Crystal record: Sc3In2N5 (I4/mmm)

The starting structure is that of ScN (Fm-3m), with 2/5 of the Sc replaced by In in one ordered arrangement.

How was it computed?
We optimised the atoms and lattice with plane-wave PBEsol in VASP, keeping the symmetry. We then ran optB88-vdW (Quantum ESPRESSO) on the result. For comparison we relaxed it with the machine-learned potential PET-OMat-S+D3(BJ).

Computing times, on virtual CPUs of a shared server
Method | k-points | One run
PBEsol (VASP) | 7×7×7 | not given
optB88-vdW (Quantum ESPRESSO) | 7×7×7 | 9.1 min on 2 CPUs
PET-OMat-S+D3(BJ) | n/a | under 1 s on 1 CPU
One run is the wall time to compute the 10-atom cell from scratch, at fixed geometry with those k-points, plus any analysis of its bands, orbitals and charges, which differs between methods.

Where are the atoms?
The crystal is tetragonal (I4/mmm). Its primitive cell in extended XYZ format, in Å:
10
Lattice="0 -3.2093 0 -3.2093 0 0 1.6047 -1.6047 -11.4469" pbc="T T T"
N 0 -3.209 -2.303
N -1.605 -1.605 -4.654
N 0 -3.209 -6.793
N -1.605 -1.605 -9.143
N -1.605 -1.605 0
Sc 0 0 0
Sc 0 -3.209 -4.602
Sc -1.605 -1.605 -6.845
In -1.605 -1.605 -2.315
In 0 -3.209 -9.132

Sc has 6 N at 2.19 to 2.30 Å; In has 6 N at 2.27 to 2.34 Å.

What does the calculation predict?
Property | Method and value
Band gap (eV) | PBEsol gives 0.36, optB88-vdW gives 0.50
Formation energy (eV/atom) | PBEsol gives −1.143, PET-OMat-S+D3(BJ) gives −1.184
Volume per atom (Å³) | PBEsol gives 11.79, PET-OMat-S+D3(BJ) gives 11.85
Bulk modulus (GPa) | PET-OMat-S+D3(BJ) gives 187
Harmonic-mean electron mass (m_e) | PBEsol gives 0.285
Harmonic-mean hole mass (m_e) | PBEsol gives 0.53

In PBEsol the gap is indirect; the valence edge is mainly N p; the conduction edge is mainly Sc d.

What is known of its stability?
At 0 K, PET-OMat-S+D3(BJ) finds no imaginary vibration in a supercell of 40 atoms.